BaY3Ru (Pmma)

The starting structure is a calculated one from the Open Quantum Materials Database.

How was it computed?
r2SCAN: meta-GGA DFT (our DFT code), gave the structure
HSE06: hybrid DFT (our DFT code), at the r2SCAN geometry
PBEsol: plane-wave DFT (our DFT code), relaxed for itself
PET-MAD-S 1.6: machine-learned potential, relaxed for itself

Computing times, on virtual CPUs of a shared AMD EPYC server
Method | k-points | One run
r2SCAN (our DFT code) | 5×4×5 | 72 s on 1 CPU
r2SCAN (VASP) | 5×4×5 | not given
PBEsol (our DFT code) | 5×4×5 | 47 s on 1 CPU
r2SCAN+SOC (our DFT code) | 5×4×5 | 87 s on 2 CPUs
HSE06 (our DFT code) | 5×4×5 | 82 s on 6 CPUs
HISS (our DFT code) | 5×4×5 | 58 s on 6 CPUs
PET-MAD-S 1.6 | n/a | under 1 s on 1 CPU
PBEsol+DMFT (w2dynamics) | 6×6×4 | not given
One run is the wall time to compute the 10-atom cell from scratch, at fixed geometry with those k-points, plus any analysis of its bands, orbitals and charges, which differs between methods. DMFT's k-points and times are for primitive cells, which can have fewer atoms, and one run covers its bands and all the iterations of its loop.

HSE06 tends to make a metal's bands too wide and its moments too large, so a GGA is often nearer to measurement. The density of states is a broadened average over interpolated bands, and can be 20% or more from the value at the Fermi level itself.

What does the calculation predict?
Property | r2SCAN | HSE06 | PBEsol | PET-MAD-S 1.6
Formation energy (eV/atom) | −0.199 | n/a | −0.156 | −0.165
Volume per atom (Å³) | 33.72 | n/a | 31.53 | 34.50
Bulk modulus (GPa) | n/a | n/a | 30 | 24
Density of states at E_F (states/eV per atom) | 0.86 | 0.73 | 0.87 | n/a
Shear modulus (GPa) | n/a | n/a | 22 | 16
Debye temperature from elasticity (K) | n/a | n/a | 212 | 184
Highest phonon at Γ (cm⁻¹) | n/a | n/a | 212 | 205

It has no band gap in r2SCAN. It has none in HSE06 or HISS either. Dynamical mean-field theory (PBEsol+DMFT in w2dynamics; U = 4.7 eV and J = 0.62 eV on Ru d) describes the paramagnet at 600 K. Such results depend on U and J. The paramagnet is a Fermi liquid. It has a mass enhancement of 1.0 and no large unscreened d moment.

What is known of its stability?
At 0 K, PBEsol finds no imaginary vibration at the zone centre.

Where are the atoms?
The crystal is orthorhombic (Pmma). Its primitive cell in POSCAR format:
BaY3Ru
1.0
6.2376 0 0
0 7.991 0
0 0 6.7646
Y Ru Ba
6 2 2
Direct
0.25 0.5 0.3387
0.75 0.5 0.6613
0.25 0.2654 0.8264
0.75 0.7346 0.1736
0.25 0.7346 0.8264
0.75 0.2654 0.1736
0 0.5 0
0.5 0.5 0
0.25 0 0.3104
0.75 0 0.6896